Mg4Zn4TeSe7 (Pm)

This crystal was modelled from MgZnO2 (P3m1; itself made from ZnO by substitution) by replacing O by Se, then replacing 12.5% of the Se by Te in an ordered pattern.

How was it computed?
We optimised the atoms and lattice with plane-wave PBE in VASP, keeping the symmetry. We then ran the hybrid HSE06@PBE (GPAW) on the result.

Computing times, on virtual CPUs of a shared server
Method | k-points | One run
PBE (VASP) | 6×4×2 | not given
HSE06@PBE (GPAW) | 3×2×1 | 2.7 min on 4 CPUs
One run is the wall time to compute the 16-atom cell from scratch, at fixed geometry with those k-points, plus any analysis of its bands, orbitals and charges, which differs between methods.

Spin-orbit coupling is left out of the properties listed below, though the crystal holds Te.

Where are the atoms?
The crystal is monoclinic (Pm). Its primitive cell in extended XYZ format, in Å:
16
Lattice="-2.0913 -3.6223 0 -6.2708 3.6204 0.0025 0.0041 -0.0024 -13.7591" pbc="T T T"
Te -4.178 -0.003 -7.861
Se -6.257 3.612 -7.862
Se -6.283 1.213 -11.184
Se -2.074 1.197 -11.238
Se -4.194 0.006 -0.738
Se -6.263 3.616 -0.719
Se -6.29 1.217 -4.257
Se -2.077 1.199 -4.196
Mg -4.196 0.008 -3.35
Mg -6.258 3.613 -3.312
Mg -6.369 1.262 -6.857
Mg -1.975 1.14 -6.773
Zn -4.171 -0.007 -10.498
Zn -0.004 0.002 -10.384
Zn -6.275 1.208 -13.681
Zn -2.084 1.203 -13.725

What does the calculation predict?
Band gap (eV): PBE gives 1.05, HSE06@PBE gives 1.88
Formation energy (eV/atom): PBE gives −0.908
Volume per atom (Å³): PBE gives 26.04

In PBE the gap is direct in this ordered cell; the valence edge is mainly Te p; the conduction edge is mainly Zn s and Se s.

What is known of its stability?
At 0 K, the machine-learned potential PET-OMat-S+D3(BJ) finds no imaginary vibration in a supercell of 32 atoms. Its PBE energy of mixing from MgZnSe2 and MgZnTe2 in the P3m1 structure is +22 meV/atom.